Crystal record: YMnAl3 (Pnma)

The starting structure is that of YNiAl3 (Pnma), with Ni replaced by Mn.

Method
VASP relaxed the atoms and the lattice in PBE, with PBE PAW potentials (Al, Mn_pv, Y_sv), a 520 eV cutoff, Gaussian smearing of 0.1 eV and 3×7×3 k-points along the computed cell's own vectors. The spins are collinear and spin–orbit coupling is left out, so no moment has an orbital part. An atom's moment is the part within a sphere round it, so the atoms' moments needn't add up to the cell's. In a test, such moments on V to Ni lay typically 0.2 to 0.4 μB from measured ordered moments. In a test, a search of spin orders like the one below ended with antiparallel spins for three in four known antiferromagnets, and with parallel ones for seven in eight ferromagnets.

Computing times, on virtual CPUs of a shared Intel Xeon server
Method | k-points | Work | Runs | Total CPU time
PBE (VASP) | 3×7×3 | 1 cell of 20 atoms, relaxed | 5 | 2.1 h
A total includes any relaxation, mostly from another method's geometry, and further runs for band edges, spin states, other properties or references, whose cells and meshes can differ.

The PBE formation energy is against the pure elements, each relaxed by the same method, and has no fitted corrections. In a test on known compounds, such values lay typically 0.05 eV per atom from measured enthalpies, and over 0.18 in one case of ten. It doesn't show whether the crystal is stable against other compounds.

Structure
The crystal is orthorhombic, Pnma (No. 62), with a = 8.375 Å, b = 4.035 Å, c = 10.885 Å. These and the sites are of the conventional cell, and the computed one has 20 atoms.

Element | Site | Position | Spin moment in PBE (μB)
Al | 4c | 0.0476, 1/4, 0.5853 | −0.02
Al | 4c | 0.4002, 1/4, 0.2782 | −0.03
Al | 4c | 0.1559, 3/4, 0.2248 | −0.01
Mn | 4c | 0.1288, 1/4, 0.3612 | 1.99
Y | 4c | 0.1922, 1/4, 0.0127 | −0.04

Results
Property | Method and value
Net spin moment of the 20-atom cell | PBE gives 7.68 μB
Formation energy | PBE gives −0.337 eV/atom
Volume | PBE gives 18.39 Å³ per atom

In PBE the state given has parallel spins, and no gap or one of under 0.1 eV. Its spins started with sizes of 4 μB on Mn. The crystal was first relaxed from a start with parallel spins, and two other patterns of signs were then tried at that geometry. The first state is the one given. The nearest other had antiparallel spins that cancel, and lay 26 meV per atom of Mn above it. An order that wasn't tried may lie lower. The relaxation kept the symmetry of the atoms and their starting spins. Any distortions of under 0.02 Å were then averaged out.